Orthorhombic PbMgHgTe3 from first principles

This crystal was derived from PbCdHgS3 (Imm2; itself made from CdS by substitution) by replacing S by Te, then replacing Cd by Mg.

PBEsol: plane-wave DFT (VASP), gave the structure
HSE06@PBE: hybrid DFT (GPAW), at the PBEsol geometry
PET-MAD-S 1.6: machine-learned potential, relaxed for itself
r2SCAN: meta-GGA DFT (our DFT code), relaxed for itself

Computing times, on virtual CPUs of a shared Intel Xeon (Granite Rapids) server
Method | k-points | One run
PBEsol (VASP) | 6×6×6 | not given
r2SCAN (our DFT code) | 6×6×6 | 2.6 min on 1 CPU
HSE06@PBE (GPAW) | 3×3×3 | not given
PET-MAD-S 1.6 | n/a | under 1 s on 1 CPU
One run is the wall time to compute the 6-atom cell from scratch, at fixed geometry with those k-points, plus any analysis of its bands, orbitals and charges, which differs between methods.

A machine-learned potential finds that this structure, once disturbed, distorts and gains at least 20 meV per atom. The HSE06@PBE k-mesh misses a band edge, which was reached by a step of 0.35 eV along the PBEsol bands. Spin-orbit coupling is left out of the properties listed below, though the crystal holds Hg, Pb and Te.

Property | Method and value
Band gap (eV) | PBEsol gives 0.84, HSE06@PBE gives 1.40, r2SCAN gives 1.13
Formation energy (eV/atom) | PBEsol gives −0.323, PET-MAD-S 1.6 gives −0.504, r2SCAN gives −0.477
Volume per atom (Å³) | PBEsol gives 37.86, PET-MAD-S 1.6 gives 38.74, r2SCAN gives 38.74

In PBEsol the gap is indirect; the valence edge is mainly Te p.

At 0 K, PET-MAD-S 1.6 finds it unstable against strain.

The crystal is orthorhombic (Imm2). Its primitive cell in POSCAR format:
PbMgHgTe3
1.0
0 -4.6904 0
-4.7003 0 0
2.3502 -2.3452 -10.3049
Te Mg Hg Pb
3 1 1 1
Direct
0.2479 0.2521 0.5043
0.6004 0.8996 0.7992
0.9025 0.5975 0.195
0.6738 0.3262 0.6523
0.3246 0.6754 0.3507
0.0007 0.9993 0.9985

Mg has 4 Te at 2.80 Å; Hg has 4 Te at 2.83 to 2.84 Å.